Relaxed structures: Cd2Zr3O8

Biaxial strain was applied to Cd2Zr3O8 in the (010) plane. Positive strain is tensile. Indices refer to the conventional cell of the ordered crystal (C2/m). The atoms and the rest of the lattice relaxed, so that the only stress is the imposed one.

Cd2Zr3O8 (C2/m), relaxed in HSE06 (VASP):
{"group": "C2/m", "cell": {"a": 10.695, "b": 6.437, "c": 5.529, "beta": 103.5}, "sites": [["Cd", "4i", 0.2058, 0.5, 0.0993], ["O", "4i", 0.0949, 0, 0.3724], ["O", "4i", 0.1008, 0.5, 0.398], ["O", "8j", 0.1127, 0.2225, 0.8679], ["Zr", "2a", 0, 0, 0], ["Zr", "4h", 0, 0.2578, 0.5]]}

Cd2Zr3O8 (C2/m), +0.5% biaxial strain in the (010) plane, relaxed in HSE06 (VASP):
{"group": "C2/m", "cell": {"a": 10.748, "b": 6.418, "c": 5.556, "beta": 103.49}, "sites": [["Cd", "4i", 0.2057, 0.5, 0.0997], ["O", "4i", 0.0941, 0, 0.3714], ["O", "4i", 0.1005, 0.5, 0.3978], ["O", "8j", 0.1125, 0.2226, 0.8673], ["Zr", "2a", 0, 0, 0], ["Zr", "4h", 0, 0.2575, 0.5]]}

Cd2Zr3O8 (C2/m), +0.5% biaxial strain in the (010) plane, relaxed in PBEsol (VASP):
{"group": "C2/m", "cell": {"a": 10.629, "b": 6.407, "c": 5.554, "beta": 103.17}, "sites": [["Cd", "4i", 0.2056, 0.5, 0.0968], ["O", "4i", 0.0956, 0, 0.3707], ["O", "4i", 0.1018, 0.5, 0.3964], ["O", "8j", 0.1133, 0.2238, 0.8666], ["Zr", "2a", 0, 0, 0], ["Zr", "4h", 0, 0.2572, 0.5]]}

Cd2Zr3O8 (C2/m), +0.5% biaxial strain in the (010) plane, relaxed in r2SCAN (VASP):
{"group": "C2/m", "cell": {"a": 10.722, "b": 6.437, "c": 5.568, "beta": 103.75}, "sites": [["Cd", "4i", 0.2063, 0.5, 0.1007], ["O", "4i", 0.0956, 0, 0.3731], ["O", "4i", 0.1014, 0.5, 0.3981], ["O", "8j", 0.113, 0.2231, 0.8684], ["Zr", "2a", 0, 0, 0], ["Zr", "4h", 0, 0.2578, 0.5]]}

Cd2Zr3O8 (C2/m), +1% biaxial strain in the (010) plane, relaxed in HSE06 (VASP):
{"group": "C2/m", "cell": {"a": 10.801, "b": 6.401, "c": 5.584, "beta": 103.49}, "sites": [["Cd", "4i", 0.2056, 0.5, 0.1], ["O", "4i", 0.0934, 0, 0.3704], ["O", "4i", 0.1003, 0.5, 0.3976], ["O", "8j", 0.1123, 0.2227, 0.8668], ["Zr", "2a", 0, 0, 0], ["Zr", "4h", 0, 0.2573, 0.5]]}

Cd2Zr3O8 (C2/m), +1% biaxial strain in the (010) plane, relaxed in PBEsol (VASP):
{"group": "C2/m", "cell": {"a": 10.682, "b": 6.388, "c": 5.582, "beta": 103.17}, "sites": [["Cd", "4i", 0.2055, 0.5, 0.0973], ["O", "4i", 0.0948, 0, 0.3697], ["O", "4i", 0.1015, 0.5, 0.3962], ["O", "8j", 0.1131, 0.2239, 0.866], ["Zr", "2a", 0, 0, 0], ["Zr", "4h", 0, 0.257, 0.5]]}

Cd2Zr3O8 (C2/m), +1% biaxial strain in the (010) plane, relaxed in r2SCAN (VASP):
{"group": "C2/m", "cell": {"a": 10.775, "b": 6.418, "c": 5.596, "beta": 103.75}, "sites": [["Cd", "4i", 0.2062, 0.5, 0.1012], ["O", "4i", 0.0949, 0, 0.3721], ["O", "4i", 0.1011, 0.5, 0.398], ["O", "8j", 0.1127, 0.2232, 0.8679], ["Zr", "2a", 0, 0, 0], ["Zr", "4h", 0, 0.2576, 0.5]]}

Cd2Zr3O8 (C2/m), +1.5% biaxial strain in the (010) plane, relaxed in HSE06 (VASP):
{"group": "C2/m", "cell": {"a": 10.855, "b": 6.384, "c": 5.612, "beta": 103.49}, "sites": [["Cd", "4i", 0.2054, 0.5, 0.1002], ["O", "4i", 0.0926, 0, 0.3694], ["O", "4i", 0.1, 0.5, 0.3975], ["O", "8j", 0.112, 0.2228, 0.8664], ["Zr", "2a", 0, 0, 0], ["Zr", "4h", 0, 0.2571, 0.5]]}

Cd2Zr3O8 (C2/m), +1.5% biaxial strain in the (010) plane, relaxed in PBEsol (VASP):
{"group": "C2/m", "cell": {"a": 10.735, "b": 6.371, "c": 5.61, "beta": 103.17}, "sites": [["Cd", "4i", 0.2054, 0.5, 0.0977], ["O", "4i", 0.0941, 0, 0.3687], ["O", "4i", 0.1012, 0.5, 0.396], ["O", "8j", 0.1129, 0.224, 0.8655], ["Zr", "2a", 0, 0, 0], ["Zr", "4h", 0, 0.2568, 0.5]]}

Cd2Zr3O8 (C2/m), +1.5% biaxial strain in the (010) plane, relaxed in r2SCAN (VASP):
{"group": "C2/m", "cell": {"a": 10.828, "b": 6.4, "c": 5.623, "beta": 103.75}, "sites": [["Cd", "4i", 0.2062, 0.5, 0.1015], ["O", "4i", 0.0941, 0, 0.3711], ["O", "4i", 0.1009, 0.5, 0.3979], ["O", "8j", 0.1125, 0.2234, 0.8674], ["Zr", "2a", 0, 0, 0], ["Zr", "4h", 0, 0.2573, 0.5]]}

Cd2Zr3O8 (C2/m), +1.5% biaxial strain in the (010) plane, other dimensions held, relaxed in HSE06 (VASP):
{"group": "C2/m", "cell": {"a": 10.855, "b": 6.437, "c": 5.612, "beta": 103.49}, "sites": [["Cd", "4i", 0.2046, 0.5, 0.0984], ["O", "4i", 0.0921, 0, 0.3697], ["O", "4i", 0.099, 0.5, 0.3964], ["O", "8j", 0.112, 0.222, 0.8665], ["Zr", "2a", 0, 0, 0], ["Zr", "4h", 0, 0.2572, 0.5]]}

Cd2Zr3O8 (C2/m), +1.5% biaxial strain in the (010) plane, other dimensions held, relaxed in PBEsol (VASP):
{"group": "C2/m", "cell": {"a": 10.735, "b": 6.426, "c": 5.61, "beta": 103.17}, "sites": [["Cd", "4i", 0.2047, 0.5, 0.0957], ["O", "4i", 0.0935, 0, 0.369], ["O", "4i", 0.1001, 0.5, 0.3947], ["O", "8j", 0.1129, 0.2231, 0.8657], ["Zr", "2a", 0, 0, 0], ["Zr", "4h", 0, 0.2569, 0.5]]}

Cd2Zr3O8 (C2/m), +1.5% biaxial strain in the (010) plane, other dimensions held, relaxed in r2SCAN (VASP):
{"group": "C2/m", "cell": {"a": 10.828, "b": 6.457, "c": 5.623, "beta": 103.75}, "sites": [["Cd", "4i", 0.2054, 0.5, 0.0995], ["O", "4i", 0.0936, 0, 0.3714], ["O", "4i", 0.0998, 0.5, 0.3966], ["O", "8j", 0.1125, 0.2225, 0.8675], ["Zr", "2a", 0, 0, 0], ["Zr", "4h", 0, 0.2575, 0.5]]}
